Relaxed structures: Sr2LaAg6

The outermost plane of Ag on both faces of a (10-10) film of Sr2LaAg6 was replaced by Cu, Cd or Au. The film has 18 atoms in its cell. They relaxed, at the in-plane lattice that an earlier step gave it.

A (10-10) film of Sr2LaAg6, about 14 Å thick ({11-20} on the underlying hexagonal axes), relaxed in PBEsol:
18
Lattice="3.8358 0 0 0 8.1992 0 0 0 24.8344" pbc="T T F"
Ag 1.918 2.755 6.528
Ag 1.918 5.444 6.528
Sr 0 0 6.702
La 0 4.1 8.828
Ag 1.918 1.383 8.876
Ag 1.918 6.816 8.876
Sr 0 0 11.219
Ag 1.918 2.743 11.227
Ag 1.918 5.456 11.227
Ag 1.918 1.357 13.607
Sr 0 4.1 13.615
Ag 1.918 6.843 13.607
La 0 0 16.006
Ag 1.918 2.717 15.958
Ag 1.918 5.482 15.958
Sr 0 4.1 18.132
Ag 1.918 1.345 18.307
Ag 1.918 6.855 18.307

A (10-10) film of Sr2LaAg6, about 14 Å thick ({11-20} on the underlying hexagonal axes), relaxed in r2SCAN:
18
Lattice="3.8358 0 0 0 8.1992 0 0 0 24.8344" pbc="T T F"
Ag 1.918 2.743 6.387
Ag 1.918 5.457 6.387
Sr 0 0 6.56
La 0 4.1 8.737
Ag 1.918 1.391 8.799
Ag 1.918 6.808 8.799
Sr 0 0 11.187
Ag 1.918 2.733 11.204
Ag 1.918 5.467 11.204
Ag 1.918 1.367 13.63
Sr 0 4.1 13.647
Ag 1.918 6.832 13.63
Ag 1.918 2.709 16.035
Ag 1.918 5.49 16.035
La 0 0 16.098
Sr 0 4.1 18.274
Ag 1.918 1.357 18.448
Ag 1.918 6.842 18.448

A (10-10) film of Sr2LaAg6, about 14 Å thick ({11-20} on the underlying hexagonal axes), with Cu for the outermost Ag, relaxed in PBEsol:
18
Lattice="3.8358 0 0 0 8.1992 0 0 0 24.779" pbc="T T F"
Sr 0 0 6.709
Cu 1.918 2.912 6.809
Cu 1.918 5.287 6.809
Ag 1.918 1.379 8.833
La 0 4.1 8.801
Ag 1.918 6.82 8.833
Sr 0 0 11.199
Ag 1.918 2.74 11.198
Ag 1.918 5.459 11.198
Ag 1.918 1.359 13.581
Sr 0 4.1 13.58
Ag 1.918 6.84 13.581
Ag 1.918 2.721 15.946
Ag 1.918 5.478 15.946
La 0 0 15.978
Cu 1.918 1.188 17.97
Cu 1.918 7.012 17.97
Sr 0 4.1 18.07

A (10-10) film of Sr2LaAg6, about 14 Å thick ({11-20} on the underlying hexagonal axes), with Cu for the outermost Ag, relaxed in r2SCAN:
18
Lattice="3.8358 0 0 0 8.1992 0 0 0 24.779" pbc="T T F"
Sr 0 0 6.566
Cu 1.918 2.904 6.684
Cu 1.918 5.295 6.684
La 0 4.1 8.7
Ag 1.918 1.386 8.757
Ag 1.918 6.814 8.757
Sr 0 0 11.168
Ag 1.918 2.73 11.175
Ag 1.918 5.469 11.175
Ag 1.918 1.37 13.604
Sr 0 4.1 13.611
Ag 1.918 6.829 13.604
Ag 1.918 2.714 16.022
Ag 1.918 5.485 16.022
La 0 0 16.079
Cu 1.918 1.195 18.095
Cu 1.918 7.004 18.095
Sr 0 4.1 18.213

A (10-10) film of Sr2LaAg6, about 14 Å thick ({11-20} on the underlying hexagonal axes), with Cd for the outermost Ag, relaxed in PBEsol:
18
Lattice="3.8358 0 0 0 8.1992 0 0 0 24.779" pbc="T T F"
Cd 1.918 2.729 6.353
Cd 1.918 5.47 6.353
Sr 0 0 6.556
Ag 1.918 1.384 8.809
Ag 1.918 6.815 8.809
La 0 4.1 8.909
Sr 0 0 11.184
Ag 1.918 2.73 11.2
Ag 1.918 5.469 11.2
Ag 1.918 1.37 13.579
Sr 0 4.1 13.595
Ag 1.918 6.83 13.579
La 0 0 15.87
Ag 1.918 2.716 15.97
Ag 1.918 5.484 15.97
Sr 0 4.1 18.223
Cd 1.918 1.371 18.426
Cd 1.918 6.829 18.426

A (10-10) film of Sr2LaAg6, about 14 Å thick ({11-20} on the underlying hexagonal axes), with Cd for the outermost Ag, relaxed in r2SCAN:
18
Lattice="3.8358 0 0 0 8.1992 0 0 0 24.779" pbc="T T F"
Cd 1.918 2.726 6.215
Cd 1.918 5.474 6.215
Sr 0 0 6.381
Ag 1.918 1.387 8.73
Ag 1.918 6.812 8.73
La 0 4.1 8.821
Sr 0 0 11.163
Ag 1.918 2.718 11.178
Ag 1.918 5.481 11.178
Ag 1.918 1.381 13.601
Sr 0 4.1 13.616
Ag 1.918 6.818 13.601
La 0 0 15.958
Ag 1.918 2.712 16.049
Ag 1.918 5.487 16.049
Sr 0 4.1 18.398
Cd 1.918 1.374 18.564
Cd 1.918 6.825 18.564

A (10-10) film of Sr2LaAg6, about 14 Å thick ({11-20} on the underlying hexagonal axes), with Au for the outermost Ag, relaxed in PBEsol:
18
Lattice="3.8358 0 0 0 8.1992 0 0 0 24.779" pbc="T T F"
Sr 0 0 6.64
Au 1.918 2.734 6.554
Au 1.918 5.465 6.554
La 0 4.1 8.632
Ag 1.918 1.355 8.897
Ag 1.918 6.844 8.897
Sr 0 0 11.218
Ag 1.918 2.75 11.195
Ag 1.918 5.449 11.195
Ag 1.918 1.349 13.584
Sr 0 4.1 13.561
Ag 1.918 6.85 13.584
Ag 1.918 2.744 15.882
Ag 1.918 5.455 15.882
La 0 0 16.147
Sr 0 4.1 18.139
Au 1.918 1.366 18.225
Au 1.918 6.833 18.225

A (10-10) film of Sr2LaAg6, about 14 Å thick ({11-20} on the underlying hexagonal axes), with Au for the outermost Ag, relaxed in r2SCAN:
18
Lattice="3.8358 0 0 0 8.1992 0 0 0 24.779" pbc="T T F"
Au 1.918 2.711 6.408
Au 1.918 5.489 6.408
Sr 0 0 6.497
La 0 4.1 8.525
Ag 1.918 1.364 8.824
Ag 1.918 6.835 8.824
Sr 0 0 11.188
Ag 1.918 2.74 11.171
Ag 1.918 5.459 11.171
Ag 1.918 1.36 13.608
Sr 0 4.1 13.591
Ag 1.918 6.84 13.608
Ag 1.918 2.736 15.955
Ag 1.918 5.464 15.955
La 0 0 16.254
Sr 0 4.1 18.282
Au 1.918 1.389 18.371
Au 1.918 6.81 18.371
